Crystal record: La2Ti2O5Se (P4/mmm)

La2Ti2O5Se was modelled from La2Ti2O5S (P4/mmm; itself made from LaTiO3 by substitution) by replacing S by Se.

Method
The geometry is from PBEsol (VASP, 520 eV cutoff) under symmetry constraints. Values from the machine-learned potential MACE-MPA-0 follow a separate relaxation.

Computing times, on virtual CPUs of a shared server
Method | k-points | One run
PBEsol (VASP) | 8×8×4 | 3.2 min on 2 CPUs
MACE-MPA-0 | n/a | under 1 s on 1 CPU
One run is the wall time to compute the 10-atom cell from scratch, at fixed geometry with those k-points, plus any analysis of its bands, orbitals and charges, which differs between methods.

A machine-learned potential finds that this structure, once disturbed, distorts and gains at least 136 meV per atom. The density of states is a broadened average over interpolated bands, and can be 20% or more from the value at the Fermi level itself.

Structure
The crystal is tetragonal (P4/mmm). Its primitive cell in extended XYZ format, in Å:
10
Lattice="3.9869 0 0 0 3.9869 0 0 0 8.8551" pbc="T T T"
O 0 1.993 1.845
O 1.993 0 1.845
O 1.993 1.993 0
O 0 1.993 7.01
O 1.993 0 7.01
Se 1.993 1.993 4.428
Ti 1.993 1.993 1.873
Ti 1.993 1.993 6.982
La 0 0 0
La 0 0 4.428

Properties
Formation energy (eV/atom): PBEsol gives −2.898, MACE-MPA-0 gives −2.892
Volume per atom (Å³): PBEsol gives 14.08, MACE-MPA-0 gives 14.75
Density of states at E_F (states/eV per atom): PBEsol gives 0.36

It has no band gap in PBEsol, and the states at the Fermi level are mainly Ti d.

Stability
At 0 K, MACE-MPA-0 finds it unstable, with imaginary vibration at the zone centre (down to 110i cm⁻¹).